Relaxed structures: ScAl3N4

Biaxial strain was applied to ScAl3N4 in the (100) plane. Positive strain is tensile. Indices refer to the conventional cell of the ordered crystal (Pm). On the hexagonal axes of the simpler crystal in which Al and Sc aren't told apart, (100) is of the type {0001}. The atoms and the rest of the lattice relaxed, so that the only stress is the imposed one.

ScAl3N4 (Pm), relaxed in r2SCAN (VASP):
{"group": "Pm", "cell": {"a": 5.044, "b": 3.202, "c": 5.611, "beta": 90.34}, "sites": [["Al", "1a", 0.5034, 0, 0.6661], ["Al", "1a", 0.9991, 0, 0.3409], ["Al", "1b", 0.0009, 0.5, 0.8267], ["N", "1a", 0.1239, 0, 0.668], ["N", "1a", 0.6287, 0, 0.3578], ["N", "1b", 0.0867, 0.5, 0.165], ["N", "1b", 0.6255, 0.5, 0.8101], ["Sc", "1b", 0.5119, 0.5, 0.1654]]}

ScAl3N4 (Pm), relaxed in vdW-DF2 (VASP):
{"group": "Pm", "cell": {"a": 5.171, "b": 3.246, "c": 5.68, "beta": 90.29}, "sites": [["Al", "1a", 0.5027, 0, 0.6659], ["Al", "1a", 0.9973, 0, 0.34], ["Al", "1b", 0.9996, 0.5, 0.8271], ["N", "1a", 0.1256, 0, 0.6677], ["N", "1a", 0.6304, 0, 0.357], ["N", "1b", 0.0891, 0.5, 0.1654], ["N", "1b", 0.6273, 0.5, 0.811], ["Sc", "1b", 0.5081, 0.5, 0.1658]]}

ScAl3N4 (Pm), +1% biaxial strain in the (100) plane, relaxed in r2SCAN (VASP):
{"group": "Pm", "cell": {"a": 4.995, "b": 3.234, "c": 5.667, "beta": 90.3}, "sites": [["Al", "1a", 0.0009, 0, 0.3412], ["Al", "1a", 0.5045, 0, 0.6661], ["Al", "1b", 0.0023, 0.5, 0.8263], ["N", "1a", 0.1218, 0, 0.668], ["N", "1a", 0.6261, 0, 0.3581], ["N", "1b", 0.0851, 0.5, 0.1649], ["N", "1b", 0.6231, 0.5, 0.8098], ["Sc", "1b", 0.5164, 0.5, 0.1656]]}

ScAl3N4 (Pm), +1% biaxial strain in the (100) plane, relaxed in PBEsol (Quantum ESPRESSO):
{"group": "Pm", "cell": {"a": 4.977, "b": 3.238, "c": 5.67, "beta": 90.27}, "sites": [["Al", "1a", 0.0024, 0, 0.3405], ["Al", "1a", 0.5049, 0, 0.6665], ["Al", "1b", 0.0032, 0.5, 0.8267], ["N", "1a", 0.1202, 0, 0.6678], ["N", "1a", 0.6239, 0, 0.356], ["N", "1b", 0.0874, 0.5, 0.1647], ["N", "1b", 0.6214, 0.5, 0.812], ["Sc", "1b", 0.5166, 0.5, 0.1658]]}

ScAl3N4 (Pm), +1% biaxial strain in the (100) plane, relaxed in vdW-DF2 (VASP):
{"group": "Pm", "cell": {"a": 5.133, "b": 3.278, "c": 5.736, "beta": 90.27}, "sites": [["Al", "1a", 0.5034, 0, 0.6658], ["Al", "1a", 0.9985, 0, 0.3403], ["Al", "1b", 0.0004, 0.5, 0.8267], ["N", "1a", 0.1241, 0, 0.6677], ["N", "1a", 0.6283, 0, 0.3573], ["N", "1b", 0.0882, 0.5, 0.1654], ["N", "1b", 0.6255, 0.5, 0.8107], ["Sc", "1b", 0.5115, 0.5, 0.166]]}

ScAl3N4 (Pm), +2% biaxial strain in the (100) plane, relaxed in r2SCAN (VASP):
{"group": "Pm", "cell": {"a": 4.942, "b": 3.266, "c": 5.724, "beta": 90.27}, "sites": [["Al", "1a", 0.0029, 0, 0.3416], ["Al", "1a", 0.5058, 0, 0.6661], ["Al", "1b", 0.0039, 0.5, 0.8258], ["N", "1a", 0.1195, 0, 0.668], ["N", "1a", 0.6231, 0, 0.3584], ["N", "1b", 0.0832, 0.5, 0.1649], ["N", "1b", 0.6206, 0.5, 0.8095], ["Sc", "1b", 0.521, 0.5, 0.1658]]}

ScAl3N4 (Pm), +2% biaxial strain in the (100) plane, relaxed in PBEsol (Quantum ESPRESSO):
{"group": "Pm", "cell": {"a": 4.915, "b": 3.27, "c": 5.726, "beta": 90.24}, "sites": [["Al", "1a", 0.0048, 0, 0.3408], ["Al", "1a", 0.5067, 0, 0.6665], ["Al", "1b", 0.0052, 0.5, 0.8263], ["N", "1a", 0.1175, 0, 0.6677], ["N", "1a", 0.6206, 0, 0.3562], ["N", "1b", 0.0851, 0.5, 0.1647], ["N", "1b", 0.6185, 0.5, 0.8118], ["Sc", "1b", 0.5216, 0.5, 0.166]]}

ScAl3N4 (Pm), +2% biaxial strain in the (100) plane, relaxed in vdW-DF2 (VASP):
{"group": "Pm", "cell": {"a": 5.094, "b": 3.311, "c": 5.793, "beta": 90.24}, "sites": [["Al", "1a", 0.5043, 0, 0.6656], ["Al", "1a", 0.9997, 0, 0.3406], ["Al", "1b", 0.0013, 0.5, 0.8263], ["N", "1a", 0.1228, 0, 0.6677], ["N", "1a", 0.6262, 0, 0.3576], ["N", "1b", 0.0871, 0.5, 0.1654], ["N", "1b", 0.6238, 0.5, 0.8105], ["Sc", "1b", 0.5149, 0.5, 0.1662]]}

ScAl3N4 (Pm), +3% biaxial strain in the (100) plane, relaxed in r2SCAN (VASP):
{"group": "Pm", "cell": {"a": 4.883, "b": 3.298, "c": 5.78, "beta": 90.24}, "sites": [["Al", "1a", 0.0052, 0, 0.342], ["Al", "1a", 0.5074, 0, 0.666], ["Al", "1b", 0.0057, 0.5, 0.8253], ["N", "1a", 0.117, 0, 0.668], ["N", "1a", 0.6199, 0, 0.3586], ["N", "1b", 0.0809, 0.5, 0.1649], ["N", "1b", 0.6178, 0.5, 0.8093], ["Sc", "1b", 0.526, 0.5, 0.1659]]}

ScAl3N4 (Pm), +3% biaxial strain in the (100) plane, relaxed in PBEsol (Quantum ESPRESSO):
{"group": "Pm", "cell": {"a": 4.844, "b": 3.302, "c": 5.783, "beta": 90.21}, "sites": [["Al", "1a", 0.0078, 0, 0.3412], ["Al", "1a", 0.509, 0, 0.6665], ["Al", "1b", 0.0078, 0.5, 0.8259], ["N", "1a", 0.1144, 0, 0.6677], ["N", "1a", 0.6166, 0, 0.3563], ["N", "1b", 0.0821, 0.5, 0.1647], ["N", "1b", 0.6151, 0.5, 0.8117], ["Sc", "1b", 0.5272, 0.5, 0.1661]]}

ScAl3N4 (Pm), +3% biaxial strain in the (100) plane, relaxed in vdW-DF2 (VASP):
{"group": "Pm", "cell": {"a": 5.053, "b": 3.343, "c": 5.85, "beta": 90.22}, "sites": [["Al", "1a", 0.001, 0, 0.341], ["Al", "1a", 0.5051, 0, 0.6655], ["Al", "1b", 0.0022, 0.5, 0.8258], ["N", "1a", 0.1213, 0, 0.6676], ["N", "1a", 0.624, 0, 0.3578], ["N", "1b", 0.0859, 0.5, 0.1655], ["N", "1b", 0.622, 0.5, 0.8103], ["Sc", "1b", 0.5184, 0.5, 0.1665]]}

ScAl3N4 (Pm), +3% biaxial strain in the (100) plane, other dimensions held, relaxed in r2SCAN (VASP):
{"group": "Pm", "cell": {"a": 5.044, "b": 3.298, "c": 5.78, "beta": 90.35}, "sites": [["Al", "1a", 0.0004, 0, 0.3414], ["Al", "1a", 0.505, 0, 0.6653], ["Al", "1b", 0.0019, 0.5, 0.8259], ["N", "1a", 0.1215, 0, 0.6677], ["N", "1a", 0.6251, 0, 0.3579], ["N", "1b", 0.0853, 0.5, 0.1654], ["N", "1b", 0.6226, 0.5, 0.81], ["Sc", "1b", 0.5183, 0.5, 0.1664]]}

ScAl3N4 (Pm), +3% biaxial strain in the (100) plane, other dimensions held, relaxed in PBEsol (Quantum ESPRESSO):
{"group": "Pm", "cell": {"a": 5.031, "b": 3.302, "c": 5.783, "beta": 90.31}, "sites": [["Al", "1a", 0.0017, 0, 0.3406], ["Al", "1a", 0.5055, 0, 0.6657], ["Al", "1b", 0.0028, 0.5, 0.8263], ["N", "1a", 0.1201, 0, 0.6675], ["N", "1a", 0.6231, 0, 0.3556], ["N", "1b", 0.0878, 0.5, 0.1652], ["N", "1b", 0.621, 0.5, 0.8124], ["Sc", "1b", 0.518, 0.5, 0.1665]]}

ScAl3N4 (Pm), +3% biaxial strain in the (100) plane, other dimensions held, relaxed in vdW-DF2 (VASP):
{"group": "Pm", "cell": {"a": 5.171, "b": 3.343, "c": 5.85, "beta": 90.3}, "sites": [["Al", "1a", 0.5039, 0, 0.6651], ["Al", "1a", 0.9982, 0, 0.3405], ["Al", "1b", 0.0001, 0.5, 0.8263], ["N", "1a", 0.1237, 0, 0.6674], ["N", "1a", 0.6271, 0, 0.3571], ["N", "1b", 0.0886, 0.5, 0.1658], ["N", "1b", 0.6248, 0.5, 0.811], ["Sc", "1b", 0.5136, 0.5, 0.1667]]}
